Relaxed structures: Lu3ScS4

In Lu3ScS4, every Sc atom was replaced by Zr, In, La or Pb. Each began in the structure of Lu3ScS4, and the atoms and the lattice relaxed within its symmetry.

LaLu3S4 (Pm-3m), relaxed in PBE:
{"group": "Pm-3m", "cell": {"a": 5.534}, "sites": [["La", "1b", 0.5, 0.5, 0.5], ["Lu", "3d", 0, 0, 0.5], ["S", "1a", 0, 0, 0], ["S", "3c", 0, 0.5, 0.5]]}

Lu3PbS4 (Pm-3m), relaxed in r2SCAN:
{"group": "Pm-3m", "cell": {"a": 5.527}, "sites": [["Lu", "3d", 0, 0, 0.5], ["Pb", "1b", 0.5, 0.5, 0.5], ["S", "1a", 0, 0, 0], ["S", "3c", 0, 0.5, 0.5]]}

Lu3PbS4 (Pm-3m), held on the lattice of Lu3ScS4, relaxed in PBE:
{"group": "Pm-3m", "cell": {"a": 5.35}, "sites": [["Lu", "3d", 0, 0, 0.5], ["Pb", "1b", 0.5, 0.5, 0.5], ["S", "1a", 0, 0, 0], ["S", "3c", 0, 0.5, 0.5]]}
